Relaxed structures: In2Ga5As7

Biaxial strain was applied to In2Ga5As7 in the (0001) plane. Positive strain is tensile. Indices refer to the conventional cell of the ordered crystal (R3m). On the cubic axes of the simpler crystal in which Ga and In aren't told apart, (0001) is of the type {111}. The atoms and the rest of the lattice relaxed, so that the only stress is the imposed one.

In2Ga5As7 (R3m), -1% biaxial strain in the (0001) plane, relaxed in PBE (VASP):
{"group": "R3m", "cell": {"a": 4.116, "c": 71.703}, "sites": [["As", "3a", 0, 0, 0.0364], ["As", "3a", 0, 0, 0.18], ["As", "3a", 0, 0, 0.3237], ["As", "3a", 0, 0, 0.4616], ["As", "3a", 0, 0, 0.6053], ["As", "3a", 0, 0, 0.7491], ["As", "3a", 0, 0, 0.8928], ["Ga", "3a", 0, 0, 0.0017], ["Ga", "3a", 0, 0, 0.427], ["Ga", "3a", 0, 0, 0.5707], ["Ga", "3a", 0, 0, 0.7144], ["Ga", "3a", 0, 0, 0.858], ["In", "3a", 0, 0, 0.1428], ["In", "3a", 0, 0, 0.2865]]}

In2Ga5As7 (R3m), +1% biaxial strain in the (0001) plane, relaxed in PBE (VASP):
{"group": "R3m", "cell": {"a": 4.199, "c": 71.033}, "sites": [["As", "3a", 0, 0, 0.0366], ["As", "3a", 0, 0, 0.1802], ["As", "3a", 0, 0, 0.3238], ["As", "3a", 0, 0, 0.4619], ["As", "3a", 0, 0, 0.6056], ["As", "3a", 0, 0, 0.7493], ["As", "3a", 0, 0, 0.893], ["Ga", "3a", 0, 0, 0.0014], ["Ga", "3a", 0, 0, 0.427], ["Ga", "3a", 0, 0, 0.5706], ["Ga", "3a", 0, 0, 0.7142], ["Ga", "3a", 0, 0, 0.8578], ["In", "3a", 0, 0, 0.1425], ["In", "3a", 0, 0, 0.2862]]}

In2Ga5As7 (R3m), +2% biaxial strain in the (0001) plane, relaxed in PBE (VASP):
{"group": "R3m", "cell": {"a": 4.24, "c": 70.701}, "sites": [["As", "3a", 0, 0, 0.0366], ["As", "3a", 0, 0, 0.1802], ["As", "3a", 0, 0, 0.3238], ["As", "3a", 0, 0, 0.4621], ["As", "3a", 0, 0, 0.6057], ["As", "3a", 0, 0, 0.7494], ["As", "3a", 0, 0, 0.8931], ["Ga", "3a", 0, 0, 0.0013], ["Ga", "3a", 0, 0, 0.4269], ["Ga", "3a", 0, 0, 0.5705], ["Ga", "3a", 0, 0, 0.7141], ["Ga", "3a", 0, 0, 0.8578], ["In", "3a", 0, 0, 0.1424], ["In", "3a", 0, 0, 0.286]]}

In2Ga5As7 (R3m), +2% biaxial strain in the (0001) plane, other dimensions held, relaxed in PBE (VASP):
{"group": "R3m", "cell": {"a": 4.24, "c": 71.352}, "sites": [["As", "3a", 0, 0, 0.0366], ["As", "3a", 0, 0, 0.1802], ["As", "3a", 0, 0, 0.3238], ["As", "3a", 0, 0, 0.462], ["As", "3a", 0, 0, 0.6056], ["As", "3a", 0, 0, 0.7494], ["As", "3a", 0, 0, 0.893], ["Ga", "3a", 0, 0, 0.0014], ["Ga", "3a", 0, 0, 0.427], ["Ga", "3a", 0, 0, 0.5706], ["Ga", "3a", 0, 0, 0.7142], ["Ga", "3a", 0, 0, 0.8578], ["In", "3a", 0, 0, 0.1425], ["In", "3a", 0, 0, 0.2861]]}
